Relaxed structures: CaCuZnAl

One point defect at a time was put into CaCuZnAl: Al vacancy; Ca-on-Al antisite. The perfect cell has 32 atoms. Its lattice was held, and the atoms relaxed.

CaCuZnAl (R3m), relaxed in r2SCAN+D4 (our DFT code):
{"group": "R3m", "cell": {"a": 4.244, "c": 15.225}, "sites": [["Al", "3a", 0, 0, 0.4843], ["Ca", "3a", 0, 0, 0.9996], ["Cu", "3a", 0, 0, 0.8087], ["Zn", "3a", 0, 0, 0.198]]}

A neutral Al vacancy in CaCuZnAl (R3m), 32-atom cell, relaxed in r2SCAN (our DFT code):
{"group": "R3m", "cell": {"a": 8.51, "c": 30.681}, "sites": [["Al", "3a", 0, 0, 0.2432], ["Al", "9b", 0.1667, 0.3334, 0.5755], ["Al", "9b", 0.168, 0.336, 0.0766], ["Ca", "3a", 0, 0, 0.0005], ["Ca", "3a", 0, 0, 0.4979], ["Ca", "9b", 0.1668, 0.3335, 0.3335], ["Ca", "9b", 0.1681, 0.3363, 0.8333], ["Cu", "3a", 0, 0, 0.4027], ["Cu", "3a", 0, 0, 0.9046], ["Cu", "9b", 0, 0.5, 0.9045], ["Cu", "9b", 0.1681, 0.3363, 0.7386], ["Zn", "3a", 0, 0, 0.0996], ["Zn", "3a", 0, 0, 0.5981], ["Zn", "9b", 0.0005, 0.5003, 0.599], ["Zn", "9b", 0.176, 0.352, 0.4303]]}

A neutral Al vacancy in CaCuZnAl (R3m), 32-atom cell, relaxed in PBEsol (our DFT code):
{"group": "R3m", "cell": {"a": 8.477, "c": 30.197}, "sites": [["Al", "3a", 0, 0, 0.2434], ["Al", "9b", 0.1668, 0.3335, 0.5747], ["Al", "9b", 0.1683, 0.3366, 0.0765], ["Ca", "3a", 0, 0, 0.0006], ["Ca", "3a", 0, 0, 0.4975], ["Ca", "9b", 0.1675, 0.3349, 0.3337], ["Ca", "9b", 0.169, 0.338, 0.8335], ["Cu", "3a", 0, 0, 0.4015], ["Cu", "3a", 0, 0, 0.9039], ["Cu", "9b", 0.0002, 0.5001, 0.9039], ["Cu", "9b", 0.1679, 0.3358, 0.7379], ["Zn", "3a", 0, 0, 0.1003], ["Zn", "3a", 0, 0, 0.5984], ["Zn", "9b", 0.0008, 0.5004, 0.6001], ["Zn", "9b", 0.1783, 0.3566, 0.4313]]}

A neutral Al vacancy in CaCuZnAl (R3m), 32-atom cell, relaxed in r2SCAN+D4 (our DFT code):
{"group": "R3m", "cell": {"a": 8.488, "c": 30.45}, "sites": [["Al", "3a", 0, 0, 0.2432], ["Al", "9b", 0.1667, 0.3334, 0.5754], ["Al", "9b", 0.1679, 0.3359, 0.0766], ["Ca", "3a", 0, 0, 0.0005], ["Ca", "3a", 0, 0, 0.4978], ["Ca", "9b", 0.1671, 0.3343, 0.3335], ["Ca", "9b", 0.1682, 0.3363, 0.8333], ["Cu", "3a", 0, 0, 0.4023], ["Cu", "3a", 0, 0, 0.9043], ["Cu", "9b", 0.0001, 0.5, 0.9042], ["Cu", "9b", 0.1678, 0.3356, 0.7384], ["Zn", "3a", 0, 0, 0.0999], ["Zn", "3a", 0, 0, 0.5983], ["Zn", "9b", 0.0005, 0.5003, 0.5993], ["Zn", "9b", 0.176, 0.3519, 0.4306]]}

A neutral Ca-on-Al antisite in CaCuZnAl (R3m), 32-atom cell, relaxed in r2SCAN (our DFT code):
{"group": "R3m", "cell": {"a": 8.51, "c": 30.681}, "sites": [["Al", "3a", 0, 0, 0.2403], ["Al", "9b", 0.0041, 0.5021, 0.2439], ["Al", "9b", 0.1679, 0.3358, 0.0767], ["Ca", "3a", 0, 0, 0.0009], ["Ca", "3a", 0, 0, 0.5039], ["Ca", "3a", 0, 0, 0.7201], ["Ca", "9b", 0.0049, 0.5025, 0.4997], ["Ca", "9b", 0.0362, 0.5181, 0.9969], ["Cu", "3a", 0, 0, 0.4066], ["Cu", "3a", 0, 0, 0.9058], ["Cu", "9b", 0.1672, 0.3344, 0.2364], ["Cu", "9b", 0.1764, 0.3527, 0.7397], ["Zn", "3a", 0, 0, 0.1026], ["Zn", "3a", 0, 0, 0.61], ["Zn", "9b", 0.0011, 0.5006, 0.5972], ["Zn", "9b", 0.0047, 0.5024, 0.1]]}

A neutral Ca-on-Al antisite in CaCuZnAl (R3m), 32-atom cell, relaxed in PBEsol (our DFT code):
{"group": "R3m", "cell": {"a": 8.477, "c": 30.197}, "sites": [["Al", "3a", 0, 0, 0.2392], ["Al", "9b", 0.0041, 0.502, 0.244], ["Al", "9b", 0.1678, 0.3357, 0.0773], ["Ca", "3a", 0, 0, 0.0014], ["Ca", "3a", 0, 0, 0.5035], ["Ca", "3a", 0, 0, 0.718], ["Ca", "9b", 0.0058, 0.5029, 0.4998], ["Ca", "9b", 0.0392, 0.5196, 0.9973], ["Cu", "3a", 0, 0, 0.4064], ["Cu", "3a", 0, 0, 0.9053], ["Cu", "9b", 0.1671, 0.3343, 0.2358], ["Cu", "9b", 0.1757, 0.3514, 0.7391], ["Zn", "3a", 0, 0, 0.1039], ["Zn", "3a", 0, 0, 0.6097], ["Zn", "9b", 0.0009, 0.5004, 0.1003], ["Zn", "9b", 0.001, 0.5005, 0.5981]]}

A neutral Ca-on-Al antisite in CaCuZnAl (R3m), 32-atom cell, relaxed in r2SCAN+D4 (our DFT code):
{"group": "R3m", "cell": {"a": 8.488, "c": 30.45}, "sites": [["Al", "3a", 0, 0, 0.24], ["Al", "9b", 0.0041, 0.502, 0.244], ["Al", "9b", 0.1679, 0.3358, 0.0769], ["Ca", "3a", 0, 0, 0.0009], ["Ca", "3a", 0, 0, 0.5039], ["Ca", "3a", 0, 0, 0.7195], ["Ca", "9b", 0.0053, 0.5026, 0.4997], ["Ca", "9b", 0.0366, 0.5183, 0.997], ["Cu", "3a", 0, 0, 0.4065], ["Cu", "3a", 0, 0, 0.9055], ["Cu", "9b", 0.1672, 0.3344, 0.2361], ["Cu", "9b", 0.1762, 0.3525, 0.7394], ["Zn", "3a", 0, 0, 0.103], ["Zn", "3a", 0, 0, 0.6099], ["Zn", "9b", 0.0011, 0.5006, 0.5975], ["Zn", "9b", 0.0041, 0.502, 0.1002]]}

A neutral Ca-on-Al antisite in CaCuZnAl (R3m), 32-atom cell, relaxed in LDA (CP2K):
{"group": "R3m", "cell": {"a": 8.388, "c": 29.701}, "sites": [["Al", "3a", 0, 0, 0.2385], ["Al", "9b", 0.0042, 0.5021, 0.2448], ["Al", "9b", 0.1677, 0.3354, 0.078], ["Ca", "3a", 0, 0, 0.0015], ["Ca", "3a", 0, 0, 0.5035], ["Ca", "3a", 0, 0, 0.7175], ["Ca", "9b", 0.0076, 0.5038, 0.4997], ["Ca", "9b", 0.0394, 0.5197, 0.997], ["Cu", "3a", 0, 0, 0.406], ["Cu", "3a", 0, 0, 0.9051], ["Cu", "9b", 0.1673, 0.3346, 0.2352], ["Cu", "9b", 0.1758, 0.3516, 0.7385], ["Zn", "3a", 0, 0, 0.1049], ["Zn", "3a", 0, 0, 0.6097], ["Zn", "9b", 0.0004, 0.5002, 0.5982], ["Zn", "9b", 0.0012, 0.5006, 0.1002]]}
